Mg3Sc4Ta (P4/mmm)

Mg3Sc4Ta was modelled from Mg3Sc4Hf (P4/mmm) by replacing Hf by Ta.

How was it computed?
Our DFT code relaxed the cell in r2SCAN, with our DFT code's soft PAW datasets, plane waves to 500 eV, Gaussian smearing of 0.1 eV. That geometry also served for the hybrid HSE06 (our DFT code). A copy was also relaxed with PBEsol (our DFT code).

Computing times, on virtual CPUs of a shared AMD EPYC server
Method | k-points | One run
r2SCAN (our DFT code) | 11×11×2 | 57 s on 1 CPU
PBEsol (our DFT code) | 11×11×2 | 39 s on 1 CPU
MS-B86bl (VASP) | 11×11×2 | not given
r2SCAN+rVV10+SOC (our DFT code) | 11×11×2 | 60 s on 2 CPUs
HSE06 (our DFT code) | 9×9×2 | 36 s on 4 CPUs
HISS (our DFT code) | 9×9×2 | 59 s on 4 CPUs
One run is the wall time to compute the 8-atom cell from scratch, at fixed geometry with those k-points, plus any analysis of its bands, orbitals and charges, which differs between methods.

HSE06 tends to make a metal's bands too wide and its moments too large, so a GGA is often nearer to measurement. The density of states is a broadened average over interpolated bands, and can be 20% or more from the value at the Fermi level itself.

Where are the atoms?
data_Mg3Sc4Ta
_symmetry_space_group_name_H-M 'P4/mmm'
_symmetry_Int_Tables_number 123
_cell_length_a 3.158
_cell_length_b 3.158
_cell_length_c 18.088
_cell_angle_alpha 90
_cell_angle_beta 90
_cell_angle_gamma 90
loop_
_atom_site_label
_atom_site_fract_x
_atom_site_fract_y
_atom_site_fract_z
Mg1 0.5 0.5 0
Mg2 0.5 0.5 0.2536
Sc1 0 0 0.1277
Sc2 0 0 0.387
Ta1 0.5 0.5 0.5

What does the calculation predict?
Formation energy (eV/atom): r2SCAN gives 0.016, PBEsol gives 0.030
Volume per atom (Å³): r2SCAN gives 22.56, PBEsol gives 21.92
Bulk modulus (GPa): PBEsol gives 59
Density of states at E_F (states/eV per atom): r2SCAN gives 0.97, HSE06 gives 0.63, PBEsol gives 1.15
Shear modulus (GPa): PBEsol gives 31
Debye temperature from elasticity (K): PBEsol gives 327

It has no band gap in r2SCAN, and the states at the Fermi level are mainly Sc d. It has none in HSE06 or HISS either.

What is known of its stability?
At 0 K, PBEsol in the program VASP finds no imaginary vibration at the zone centre, though the machine-learned potential PET-OMat-S finds it unstable, with imaginary vibration in a supercell of 32 atoms (down to 58i cm⁻¹).